Relaxed structures: In3GaAlP5

The amount of Pb in In3GaAlP5 was varied, by putting it in place of one In atom (site 3 of 3) in cells of 30 and 20 atoms. In each cell the atoms and the lattice relaxed.

Pb substituting for In (site 3 of 3) in In3GaAlP5 (R3m), 11.1% Pb, spin-polarized, relaxed in PBEsol (VASP):
30
Lattice="-6.089 -3.5155 0.0021 -0.0005 -7.0301 0.0011 2.0253 1.1693 16.5877" pbc="T T T"
P 0.002 -4.686 0.458
P -2.029 -8.2 0.579
P -4.057 -4.687 0.579
In -2.032 -8.201 3.12
In -4.06 -4.689 3.12
Pb -0.006 -4.69 3.146
P -2.118 -5.91 4.141
P -3.976 -2.394 4.133
P -0.002 -2.246 4.132
In -2.043 -5.866 6.68
In -4.049 -2.353 6.673
In -0.003 -2.329 6.672
P -4.074 -7.039 7.575
P -0.001 -7.018 7.581
P -2.02 -3.521 7.581
In -4.065 -7.034 10.112
In 0 -7.024 10.122
In -2.025 -3.518 10.122
P -2.033 -8.2 11.02
P -4.059 -4.69 11.02
P 0.002 -4.685 11.036
Al -2.041 -8.203 13.38
Al -4.066 -4.696 13.38
Al -0.001 -4.687 13.39
P -2.031 -5.859 14.071
P -4.064 -2.355 14.073
P -0.013 -2.342 14.072
Ga -2.02 -5.853 16.445
Ga -4.062 -2.364 16.445
Ga -0.019 -2.335 16.444

Pb substituting for In (site 3 of 3) in In3GaAlP5 (R3m), 16.7% Pb, relaxed in PBEsol (VASP):
20
Lattice="2.0196 3.4981 0 -2.0196 3.4981 0 -2.0196 -1.166 33.7098" pbc="T T T"
P 0 2.332 0.296
Pb 0 2.332 3.19
P 0 4.664 4.46
In 0 4.664 6.996
P -2.02 3.498 7.916
In -2.02 3.498 10.455
P 0 2.332 11.375
Al 0 2.332 13.733
P 0 4.664 14.431
Ga 0 4.664 16.802
P -2.02 3.498 17.517
In -2.02 3.498 20.063
P 0 2.332 20.984
In 0 2.332 23.516
P -2.02 1.166 24.435
In -2.02 1.166 26.965
P -2.02 3.498 27.888
Al -2.02 3.498 30.245
P 0 2.332 30.943
Ga 0 2.332 33.313
